Relaxed structures: PbSn4Te5

Biaxial strain was applied to PbSn4Te5 in the (100) plane. Positive strain is tensile. Indices refer to the conventional cell of the ordered crystal (I4/mmm). On the cubic axes of the simpler crystal in which Sn and Pb aren't told apart, (100) is of the type {110}. The atoms and the rest of the lattice relaxed, so that the only stress is the imposed one.

PbSn4Te5 (I4/mmm), relaxed in LDA (SIESTA):
{"group": "I4/mmm", "cell": {"a": 4.456, "c": 31.473}, "sites": [["Pb", "2a", 0, 0, 0], ["Sn", "4e", 0, 0, 0.2006], ["Sn", "4e", 0, 0, 0.3998], ["Te", "2b", 0, 0, 0.5], ["Te", "4e", 0, 0, 0.1015], ["Te", "4e", 0, 0, 0.3003]]}

PbSn4Te5 (I4/mmm), +1% biaxial strain in the (100) plane, relaxed in r2SCAN (VASP):
{"group": "Immm", "cell": {"a": 4.505, "b": 4.579, "c": 32.34}, "sites": [["Pb", "2a", 0, 0, 0], ["Sn", "4i", 0, 0, 0.2003], ["Sn", "4i", 0, 0, 0.3993], ["Te", "2c", 0, 0, 0.5], ["Te", "4i", 0, 0, 0.1018], ["Te", "4i", 0, 0, 0.3003]]}

PbSn4Te5 (I4/mmm), +1% biaxial strain in the (100) plane, relaxed in PBEsol (VASP):
{"group": "Immm", "cell": {"a": 4.445, "b": 4.518, "c": 31.908}, "sites": [["Pb", "2a", 0, 0, 0], ["Sn", "4i", 0, 0, 0.2006], ["Sn", "4i", 0, 0, 0.3996], ["Te", "2c", 0, 0, 0.5], ["Te", "4i", 0, 0, 0.1017], ["Te", "4i", 0, 0, 0.3002]]}

PbSn4Te5 (I4/mmm), +1% biaxial strain in the (100) plane, relaxed in rSCAN (VASP):
{"group": "Immm", "cell": {"a": 4.506, "b": 4.579, "c": 32.341}, "sites": [["Pb", "2a", 0, 0, 0], ["Sn", "4i", 0, 0, 0.2003], ["Sn", "4i", 0, 0, 0.3993], ["Te", "2c", 0, 0, 0.5], ["Te", "4i", 0, 0, 0.1017], ["Te", "4i", 0, 0, 0.3003]]}

PbSn4Te5 (I4/mmm), +1% biaxial strain in the (100) plane, relaxed in LDA (SIESTA):
{"group": "Immm", "cell": {"a": 4.426, "b": 4.5, "c": 31.788}, "sites": [["Pb", "2a", 0, 0, 0], ["Sn", "4i", 0, 0, 0.2006], ["Sn", "4i", 0, 0, 0.3997], ["Te", "2c", 0, 0, 0.5], ["Te", "4i", 0, 0, 0.1015], ["Te", "4i", 0, 0, 0.3003]]}

PbSn4Te5 (I4/mmm), +2% biaxial strain in the (100) plane, relaxed in r2SCAN (VASP):
{"group": "Immm", "cell": {"a": 4.478, "b": 4.624, "c": 32.661}, "sites": [["Pb", "2a", 0, 0, 0], ["Sn", "4i", 0, 0, 0.2001], ["Sn", "4i", 0, 0, 0.3991], ["Te", "2c", 0, 0, 0.5], ["Te", "4i", 0, 0, 0.1019], ["Te", "4i", 0, 0, 0.3003]]}

PbSn4Te5 (I4/mmm), +2% biaxial strain in the (100) plane, relaxed in PBEsol (VASP):
{"group": "Immm", "cell": {"a": 4.417, "b": 4.563, "c": 32.223}, "sites": [["Pb", "2a", 0, 0, 0], ["Sn", "4i", 0, 0, 0.2005], ["Sn", "4i", 0, 0, 0.3995], ["Te", "2c", 0, 0, 0.5], ["Te", "4i", 0, 0, 0.1017], ["Te", "4i", 0, 0, 0.3002]]}

PbSn4Te5 (I4/mmm), +2% biaxial strain in the (100) plane, relaxed in rSCAN (VASP):
{"group": "Immm", "cell": {"a": 4.478, "b": 4.624, "c": 32.661}, "sites": [["Pb", "2a", 0, 0, 0], ["Sn", "4i", 0, 0, 0.2], ["Sn", "4i", 0, 0, 0.3991], ["Te", "2c", 0, 0, 0.5], ["Te", "4i", 0, 0, 0.1018], ["Te", "4i", 0, 0, 0.3004]]}

PbSn4Te5 (I4/mmm), +2% biaxial strain in the (100) plane, relaxed in LDA (SIESTA):
{"group": "Immm", "cell": {"a": 4.397, "b": 4.545, "c": 32.102}, "sites": [["Pb", "2a", 0, 0, 0], ["Sn", "4i", 0, 0, 0.2005], ["Sn", "4i", 0, 0, 0.3997], ["Te", "2c", 0, 0, 0.5], ["Te", "4i", 0, 0, 0.1016], ["Te", "4i", 0, 0, 0.3003]]}

PbSn4Te5 (I4/mmm), +3% biaxial strain in the (100) plane, relaxed in r2SCAN (VASP):
{"group": "Immm", "cell": {"a": 4.452, "b": 4.669, "c": 32.981}, "sites": [["Pb", "2a", 0, 0, 0], ["Sn", "4i", 0, 0, 0.1994], ["Sn", "4i", 0, 0, 0.3985], ["Te", "2c", 0, 0, 0.5], ["Te", "4i", 0, 0, 0.1021], ["Te", "4i", 0, 0, 0.3007]]}

PbSn4Te5 (I4/mmm), +3% biaxial strain in the (100) plane, relaxed in PBEsol (VASP):
{"group": "Immm", "cell": {"a": 4.389, "b": 4.607, "c": 32.539}, "sites": [["Pb", "2a", 0, 0, 0], ["Sn", "4i", 0, 0, 0.2004], ["Sn", "4i", 0, 0, 0.3994], ["Te", "2c", 0, 0, 0.5], ["Te", "4i", 0, 0, 0.1018], ["Te", "4i", 0, 0, 0.3002]]}

PbSn4Te5 (I4/mmm), +3% biaxial strain in the (100) plane, relaxed in rSCAN (VASP):
{"group": "Immm", "cell": {"a": 4.452, "b": 4.67, "c": 32.982}, "sites": [["Pb", "2a", 0, 0, 0], ["Sn", "4i", 0, 0, 0.1994], ["Sn", "4i", 0, 0, 0.3987], ["Te", "2c", 0, 0, 0.5], ["Te", "4i", 0, 0, 0.102], ["Te", "4i", 0, 0, 0.3007]]}

PbSn4Te5 (I4/mmm), +3% biaxial strain in the (100) plane, relaxed in LDA (SIESTA):
{"group": "Immm", "cell": {"a": 4.368, "b": 4.589, "c": 32.417}, "sites": [["Pb", "2a", 0, 0, 0], ["Sn", "4i", 0, 0, 0.2005], ["Sn", "4i", 0, 0, 0.3996], ["Te", "2c", 0, 0, 0.5], ["Te", "4i", 0, 0, 0.1016], ["Te", "4i", 0, 0, 0.3003]]}

PbSn4Te5 (I4/mmm), +3% biaxial strain in the (100) plane, other dimensions held, relaxed in r2SCAN (VASP):
{"group": "Immm", "cell": {"a": 4.533, "b": 4.669, "c": 32.981}, "sites": [["Pb", "2a", 0, 0, 0], ["Sn", "4i", 0, 0, 0.1992], ["Sn", "4i", 0, 0, 0.3984], ["Te", "2c", 0, 0, 0.5], ["Te", "4i", 0, 0, 0.1021], ["Te", "4i", 0, 0, 0.3008]]}

PbSn4Te5 (I4/mmm), +3% biaxial strain in the (100) plane, other dimensions held, relaxed in PBEsol (VASP):
{"group": "Immm", "cell": {"a": 4.473, "b": 4.607, "c": 32.539}, "sites": [["Pb", "2a", 0, 0, 0], ["Sn", "4i", 0, 0, 0.2003], ["Sn", "4i", 0, 0, 0.3993], ["Te", "2c", 0, 0, 0.5], ["Te", "4i", 0, 0, 0.1017], ["Te", "4i", 0, 0, 0.3002]]}

PbSn4Te5 (I4/mmm), +3% biaxial strain in the (100) plane, other dimensions held, relaxed in rSCAN (VASP):
{"group": "Immm", "cell": {"a": 4.534, "b": 4.67, "c": 32.982}, "sites": [["Pb", "2a", 0, 0, 0], ["Sn", "4i", 0, 0, 0.1991], ["Sn", "4i", 0, 0, 0.3985], ["Te", "2c", 0, 0, 0.5], ["Te", "4i", 0, 0, 0.102], ["Te", "4i", 0, 0, 0.3008]]}

PbSn4Te5 (I4/mmm), +3% biaxial strain in the (100) plane, other dimensions held, relaxed in LDA (SIESTA):
{"group": "Immm", "cell": {"a": 4.456, "b": 4.589, "c": 32.417}, "sites": [["Pb", "2a", 0, 0, 0], ["Sn", "4i", 0, 0, 0.2004], ["Sn", "4i", 0, 0, 0.3996], ["Te", "2c", 0, 0, 0.5], ["Te", "4i", 0, 0, 0.1016], ["Te", "4i", 0, 0, 0.3003]]}
